Computed properties of Li2Nb2SeS5 (Cm)

This crystal was derived from AgNbSe3 (Cmcm) by replacing 83.3% of the Se by S in an ordered pattern, then replacing Ag by Li.

Method
Structure relaxed by r2SCAN in the program VASP. Also run on that structure: the hybrid HSE06 (VASP). Relaxed separately: PBEsol (VASP) and the machine-learned potential SevenNet-0.

Computing times, on virtual CPUs of a shared Intel Xeon server
Method | k-points | One run
r2SCAN (VASP) | 10×10×5 | 3.6 min on 16 CPUs
PBEsol (VASP) | 10×10×5 | 3.3 min on 4 CPUs
HSE06 (VASP) | 6×6×3 | 35 min on 16 CPUs
SevenNet-0 | n/a | under 1 s on 1 CPU
One run is the wall time to compute the 10-atom cell from scratch, at fixed geometry with those k-points, plus any analysis of its bands, orbitals and charges, which differs between methods.

The formation energy's elemental references include the S8 molecule.

Structure
The crystal is monoclinic (Cm). Its primitive cell in fractional coordinates:
a, b, c = 3.423, 6.678, 7.969 Å; α, β, γ = 89.14°, 90°, 75.15°
S 0.0933 0.8134 0.7493
S 0.9003 0.1994 0.2512
S 0.6656 0.6688 0.4352
S 0.3324 0.3352 0.9374
S 0.6585 0.6831 0.074
Se 0.3433 0.3133 0.5757
Nb 0.7346 0.5307 0.7588
Nb 0.258 0.4839 0.2506
Li 0.9917 0.0165 0.9936
Li 0.0222 0.9556 0.4744

Properties
Property | r2SCAN | HSE06 | PBEsol | SevenNet-0
Band gap (eV) | 0.00 | 0.30 | 0.00 | n/a
Formation energy (eV/atom) | −1.180 | n/a | −1.086 | −0.964
Volume per atom (Å³) | 17.61 | n/a | 17.09 | 18.11
Bulk modulus (GPa) | n/a | n/a | n/a | 44

It has no band gap in r2SCAN.

Stability
At 0 K, SevenNet-0 finds no imaginary vibration in a supercell of 80 atoms.